Hf2WMo2C5 (R-3m)

The starting structure is that of Ta4WC5 (R-3m), with Ta replaced by equal parts of Hf and Mo in one ordered arrangement.

VASP relaxed the cell in PBEsol, with PBE PAW potentials (C, Mo_sv, Hf_pv, W_sv), a 520 eV cutoff, Gaussian smearing of 0.1 eV. A copy was also relaxed with the machine-learned potential PET-OMat-S.

Computing times, on virtual CPUs of a shared server
Method | k-points | One run
PBEsol (VASP) | 12×12×12 | 3.4 min on 8 CPUs
PET-OMat-S | n/a | under 1 s on 1 CPU
One run is the wall time to compute the 10-atom cell from scratch, at fixed geometry with those k-points, plus any analysis of its bands, orbitals and charges, which differs between methods.

A machine-learned potential finds that this structure, once disturbed, distorts and gains at least 13 meV per atom. The density of states is a broadened average over interpolated bands, and can be 20% or more from the value at the Fermi level itself. The formation energy's elemental references include diamond-cubic C.

The crystal is trigonal (R-3m). Its primitive cell in JSON:
{"lattice_angstrom": [[1.576, -2.7297, 0.0], [-3.152, 0.0, 0.0], [1.576, 0.9099, -12.7099]], "species": ["C", "C", "C", "C", "C", "Mo", "Mo", "Hf", "Hf", "W"], "fractional": [[0.4045, 0.8091, 0.2136], [0.0, 0.0, 0.0], [0.5955, 0.1909, 0.7864], [0.8024, 0.6048, 0.4072], [0.1976, 0.3952, 0.5928], [0.8971, 0.7943, 0.6914], [0.1029, 0.2057, 0.3086], [0.298, 0.596, 0.8939], [0.702, 0.404, 0.1061], [0.5, 0.0, 0.5]]}

Formation energy (eV/atom): PBEsol gives −0.353, PET-OMat-S gives −0.328
Volume per atom (Å³): PBEsol gives 10.94, PET-OMat-S gives 11.21
Bulk modulus (GPa): PET-OMat-S gives 289
Density of states at E_F (states/eV per atom): PBEsol gives 0.42

It has no band gap in PBEsol.

At 0 K, PET-OMat-S finds it unstable, with imaginary vibration at the zone centre (down to 30i cm⁻¹).